Crystal record: K2MnV4O13 (I4mm)

The starting structure is that of Cs2V5O13 (I4mm), with the V on one of its sites replaced by Mn, and Cs replaced by K.

Method
VASP relaxed the atoms and the lattice in PBE+U, with PBE PAW potentials (O, K_sv, V_pv, Mn_pv), a 520 eV cutoff, Gaussian smearing of 0.05 eV, U = 3.25 eV on V d, U = 3.9 eV on Mn d and 4×4×4 k-points along the computed cell's own vectors. r2SCAN was run once at that geometry, with no U, from the same starting spins. The spins are collinear and spin–orbit coupling is left out, so no moment has an orbital part. An atom's moment is the part within a sphere round it, so the atoms' moments needn't add up to the cell's. In a test, such moments on V to Ni lay typically 0.2 to 0.4 μB from measured ordered moments.

Computing times, on virtual CPUs of a shared Intel Xeon server
Method | k-points | Work | Runs | Total CPU time
PBE+U (VASP) | 4×4×4 | 1 cell of 20 atoms, relaxed | 3 | 94 min
r2SCAN (VASP) | 4×4×4 | 1 cell of 20 atoms, fixed geometry | 1 | 1.7 h
A total includes any relaxation, mostly from another method's geometry, and further runs for band edges, spin states, other properties or references, whose cells and meshes can differ.

The PBE+U formation energy is against the pure elements, each relaxed by the same method but with no U on V or Mn. It includes the fitted corrections of Wang et al. (2021) that the Materials Project uses: −0.687 eV for each O, −1.700 eV for each V and −1.668 eV for each Mn. In a test on known compounds, such values lay typically 0.05 eV per atom from measured enthalpies, and over 0.18 in one case of ten. It doesn't show whether the crystal is stable against other compounds.

Structure
The crystal is tetragonal (I4mm). Its 20-atom cell in POSCAR format:
K2MnV4O13
1.0
-3.921 3.921 5.3873
3.921 -3.921 5.3873
3.921 3.921 -5.3873
O K V Mn
13 2 4 1
Direct
0.7047 0.9812 0.7235
0.2578 0.9812 0.2765
0.9812 0.2578 0.2765
0.8439 0.8439 0.4151
0.2131 0.5543 0
0.5543 0.5543 0.3412
0.4288 0.4288 0.5849
0.4288 0.8439 0
0.2131 0.2131 0.6588
0.5543 0.2131 0
0.8439 0.4288 0
0.9812 0.7047 0.7235
0.1978 0.1978 0
0.2515 0.7515 0.5
0.7515 0.2515 0.5
0.7784 0.2258 0
0.7784 0.7784 0.5527
0.2258 0.7784 0
0.2258 0.2258 0.4473
0.3553 0.3553 0

Spin moments in μB, in the same order of atoms:
PBE+U: 0.00 0.00 0.00 −0.01 −0.02 −0.02 −0.01 −0.01 −0.02 −0.02 −0.01 0.00 0.11 0.00 0.00 0.02 0.02 0.02 0.02 2.77
r2SCAN: 0.00 0.00 0.00 0.00 0.00 0.00 0.00 0.00 0.00 0.00 0.00 0.00 0.26 0.00 0.00 0.02 0.02 0.02 0.02 2.50

Results
Property | Method and value
Net spin moment of the 20-atom cell | PBE+U gives 3.00 μB, r2SCAN gives 3.00 μB
Formation energy | PBE+U gives −2.221 eV/atom
Volume | PBE+U gives 16.56 Å³ per atom

In PBE+U the state given has parallel spins, and a gap at the computed k-points. Its spins started with sizes of 3 μB on V and 5 μB on Mn. The crystal was relaxed from a start with parallel spins. No other order was tried, so the true one is left open. The relaxation kept the symmetry of the atoms and their starting spins. Any distortions of under 0.02 Å were then averaged out.